Crystal record: LiMn8O13 (R-3)

The starting structure is that of NaTi8O13 (R-3), with Ti replaced by Mn, and Na replaced by Li.

Method
VASP relaxed the atoms and the lattice in PBE+U, with PBE PAW potentials (Li_sv, O, Mn_pv), a 520 eV cutoff, Gaussian smearing of 0.05 eV, U = 3.9 eV on Mn d and 4×4×4 k-points along the computed cell's own vectors. r2SCAN was run once at that geometry, with no U, from the same starting spins. The spins are collinear and spin–orbit coupling is left out, so no moment has an orbital part. An atom's moment is the part within a sphere round it, so the atoms' moments needn't add up to the cell's. In a test, such moments on V to Ni lay typically 0.2 to 0.4 μB from measured ordered moments. In a test, a search of spin orders like the one below ended with antiparallel spins for three in four known antiferromagnets, and with parallel ones for seven in eight ferromagnets.

Computing times, on virtual CPUs of a shared Intel Xeon server
Method | k-points | Work | Runs | Total CPU time
PBE+U (VASP) | 4×4×4 | 1 cell of 22 atoms, relaxed | 5 | 2.2 h
r2SCAN (VASP) | 4×4×4 | 1 cell of 22 atoms, fixed geometry | 1 | 56 min
A total includes any relaxation, mostly from another method's geometry, and further runs for band edges, spin states, other properties or references, whose cells and meshes can differ.

A machine-learned potential finds that the relaxed structure, once disturbed, distorts and gains about 32 meV per atom or more. In a metal, r2SCAN tends to overstate moments. The PBE+U formation energy is against the pure elements, each relaxed by the same method but with no U on Mn. It includes the fitted corrections of Wang et al. (2021) that the Materials Project uses: −0.687 eV for each O and −1.668 eV for each Mn. In a test on known compounds, such values lay typically 0.05 eV per atom from measured enthalpies, and over 0.18 in one case of ten. It doesn't show whether the crystal is stable against other compounds.

Structure
The crystal is trigonal (R-3). Its 22-atom cell in extended XYZ format, in Å:
22
Lattice="3.9081 2.2563 4.7411 -3.9081 2.2563 4.7411 0 -4.5127 4.7411" pbc="T T T"
Li 0 0 7.112
O 0 0 0
O -0.069 -1.627 4.748
O 1.443 0.754 4.748
O -1.375 0.873 4.748
O 0.069 1.627 9.476
O -1.443 -0.754 9.476
O 1.375 -0.873 9.476
O 0.511 -3.049 7.158
O 2.385 1.967 7.158
O -2.896 1.082 7.158
O -0.511 3.049 7.065
O -2.385 -1.967 7.065
O 2.896 -1.082 7.065
Mn 2.043 -2.35 8.29
Mn 1.014 2.945 8.29
Mn -3.057 -0.594 8.29
Mn -2.043 2.35 5.933
Mn -1.014 -2.945 5.933
Mn 3.057 0.594 5.933
Mn 0 0 3.722
Mn 0 0 10.501

Spin moments in μB, in the same order of atoms:
PBE+U: 0.00 0.00 −0.10 −0.10 −0.10 −0.10 −0.10 −0.10 −0.08 −0.08 −0.08 −0.08 −0.08 −0.08 4.03 4.03 4.03 4.03 4.03 4.03 3.54 3.54
r2SCAN: 0.00 0.07 0.00 0.00 0.00 0.00 0.00 0.00 0.01 0.01 0.01 0.01 0.01 0.01 3.87 3.87 3.87 3.87 3.87 3.87 3.34 3.34

Results
Property | Method and value
Net spin moment of the 22-atom cell | PBE+U gives 31.00 μB, r2SCAN gives 30.99 μB
Formation energy | PBE+U gives −1.908 eV/atom
Volume | PBE+U gives 11.40 Å³ per atom

In PBE+U the state given has parallel spins, and no gap or one of under 0.1 eV. Its spins started with sizes of 5 μB on Mn. The crystal was first relaxed from a start with parallel spins, and two other patterns of signs were then tried at that geometry. The first state is the one given. The nearest other had antiparallel spins that cancel, and lay 114 meV per atom of Mn above it. An order that wasn't tried may lie lower. The relaxation kept the symmetry of the atoms and their starting spins. Any distortions of under 0.02 Å were then averaged out.